Relaxed structures: MgInAlO4

A uniaxial stress strained MgInAlO4 along [0001]. Positive strain is tensile. Indices refer to the conventional cell of the ordered crystal (R3m). The atoms and the rest of the lattice relaxed, so that the only stress is the imposed one.

MgInAlO4 (R3m), -2.4% uniaxial strain along [0001], relaxed in PBEsol (VASP):
{"group": "R3m", "cell": {"a": 3.31, "c": 24.566}, "sites": [["Al", "3a", 0, 0, 0.7881], ["In", "3a", 0, 0, 0.0031], ["Mg", "3a", 0, 0, 0.2145], ["O", "3a", 0, 0, 0.1232], ["O", "3a", 0, 0, 0.2944], ["O", "3a", 0, 0, 0.7136], ["O", "3a", 0, 0, 0.8631]]}

MgInAlO4 (R3m), -1.2% uniaxial strain along [0001], relaxed in PBEsol (VASP):
{"group": "R3m", "cell": {"a": 3.297, "c": 24.868}, "sites": [["Al", "3a", 0, 0, 0.212], ["In", "3a", 0, 0, 0.9967], ["Mg", "3a", 0, 0, 0.7852], ["O", "3a", 0, 0, 0.1375], ["O", "3a", 0, 0, 0.2861], ["O", "3a", 0, 0, 0.7057], ["O", "3a", 0, 0, 0.8769]]}

MgInAlO4 (R3m), +1.2% uniaxial strain along [0001], relaxed in PBEsol (VASP):
{"group": "R3m", "cell": {"a": 3.274, "c": 25.473}, "sites": [["Al", "3a", 0, 0, 0.2121], ["In", "3a", 0, 0, 0.9962], ["Mg", "3a", 0, 0, 0.7844], ["O", "3a", 0, 0, 0.1384], ["O", "3a", 0, 0, 0.2856], ["O", "3a", 0, 0, 0.7059], ["O", "3a", 0, 0, 0.8774]]}

MgInAlO4 (R3m), +2.4% uniaxial strain along [0001], relaxed in PBEsol (VASP):
{"group": "R3m", "cell": {"a": 3.263, "c": 25.775}, "sites": [["Al", "3a", 0, 0, 0.2121], ["In", "3a", 0, 0, 0.996], ["Mg", "3a", 0, 0, 0.784], ["O", "3a", 0, 0, 0.1389], ["O", "3a", 0, 0, 0.2855], ["O", "3a", 0, 0, 0.7059], ["O", "3a", 0, 0, 0.8776]]}

MgInAlO4 (R3m), +2.4% uniaxial strain along [0001], other dimensions held, relaxed in PBEsol (VASP):
{"group": "R3m", "cell": {"a": 3.285, "c": 25.775}, "sites": [["Al", "3a", 0, 0, 0.7879], ["In", "3a", 0, 0, 0.004], ["Mg", "3a", 0, 0, 0.2157], ["O", "3a", 0, 0, 0.1225], ["O", "3a", 0, 0, 0.2943], ["O", "3a", 0, 0, 0.7145], ["O", "3a", 0, 0, 0.8611]]}
